Computed properties of Na2TiMoO6 (P4/mmm)

Na2TiMoO6 was modelled from Ag2TiMoO6 (P4/mmm; itself made from AgNbO3 by substitution) by replacing Ag by Li, then replacing Li by Na.

Quantum ESPRESSO relaxed the cell in PBE, with GBRV 1.5 ultrasoft PBE pseudopotentials, cutoffs of 50 Ry for the orbitals and 400 Ry for the density, and Gaussian smearing of 0.1 eV. A copy was also relaxed with the machine-learned potential MACE-MPA-0 and AM05 (VASP).

Computing times, on virtual CPUs of a shared Intel Xeon (Granite Rapids) server
Method | k-points | One run
PBE (Quantum ESPRESSO) | 8×8×4 | 1.7 min on 6 CPUs
AM05 (VASP) | 8×8×4 | not given
r2SCAN (VASP) | 8×8×4 | not given
MACE-MPA-0 | n/a | under 1 s on 1 CPU
One run is the wall time to compute the 10-atom cell from scratch, at fixed geometry with those k-points, plus any analysis of its bands, orbitals and charges, which differs between methods.

A machine-learned potential finds that this structure, once disturbed, distorts and gains at least 25 meV per atom. The density of states is a broadened average over interpolated bands, and can be 20% or more from the value at the Fermi level itself. In a related crystal, the density of states at E_F still moved on a denser k-mesh.

Tetragonal, P4/mmm (No. 123), with a = 3.877 Å, c = 7.811 Å
O 2g (0, 0, 0.260), 2f (0, 1/2, 0), 2e (0, 1/2, 1/2)
Ti 1a (0, 0, 0)
Mo 1b (0, 0, 1/2)
Na 2h (1/2, 1/2, 0.219)

At 0 K, PBE in our DFT code finds it unstable, with imaginary vibration at the zone centre (down to 205i cm⁻¹).

Property | Method and value
Formation energy (eV/atom) | PBE gives −2.254
Volume per atom (Å³) | PBE gives 11.74, MACE-MPA-0 gives 11.97, AM05 gives 11.47
Bulk modulus (GPa) | MACE-MPA-0 gives 168
Density of states at E_F (states/eV per atom) | PBE gives 0.08, AM05 gives 0.08
Shear modulus (GPa) | MACE-MPA-0 gives 93
Highest phonon at Γ (cm⁻¹) | MACE-MPA-0 gives 815

It has no band gap in PBE, and the states at the Fermi level are mainly O p and Mo d.